Hexagonal SiAs2O7 from first principles

SiAs2O7 was derived from SiP2O7 (P63/m) by replacing P by As.

Structure relaxed by PBEsol in the program VASP. Also run on that structure: the hybrid HSE06@PBE (GPAW). Relaxed separately: the machine-learned potential MACE-MPA-0.

Computing times, on virtual CPUs of a shared server
Method | k-points | One run
PBEsol (VASP) | 5×5×2 | not given
revTPSS (VASP) | 5×5×2 | not given
HSE06@PBE (GPAW) | 3×3×1 | 1.7 min on 4 CPUs
MACE-MPA-0 | n/a | under 1 s on 1 CPU
One run is the wall time to compute the 20-atom cell from scratch, at fixed geometry with those k-points, plus any analysis of its bands, orbitals and charges, which differs between methods.

A machine-learned potential finds that this structure, once disturbed, distorts and gains at least 5 meV per atom.

The crystal is hexagonal (P63/m). Its primitive cell in extended XYZ format, in Å:
20
Lattice="2.4325 4.2132 0 -4.865 0 0 0 0 12.6887" pbc="T T T"
O -0.798 1.2 7.394
O -3.072 2.922 7.394
O -1.634 3.014 1.049
O 0.64 1.291 5.295
O 0 2.809 3.172
O 0.994 4.122 1.049
O -3.072 2.922 11.639
O 0.994 4.122 5.295
O -3.427 0.091 7.394
O 0.64 1.291 1.049
O -0.798 1.2 11.639
O -3.427 0.091 11.639
O -1.634 3.014 5.295
O -2.433 1.404 9.517
Si 0 0 6.344
Si 0 0 0
As 0 2.809 4.896
As -2.433 1.404 7.793
As -2.433 1.404 11.241
As 0 2.809 1.448

At 0 K, MACE-MPA-0 finds it unstable, with imaginary vibration at the zone centre (down to 30i cm⁻¹).

Property | Method and value
Band gap (eV) | PBEsol gives 3.13, HSE06@PBE gives 5.12
Formation energy (eV/atom) | PBEsol gives −1.636, MACE-MPA-0 gives −1.695
Volume per atom (Å³) | PBEsol gives 13.00, MACE-MPA-0 gives 13.55
Harmonic-mean electron mass (m_e) | PBEsol gives 0.541
Harmonic-mean hole mass (m_e) | PBEsol gives 2.87

In PBEsol the gap is direct; the valence edge is mainly O p; the conduction edge is mainly O p and As s.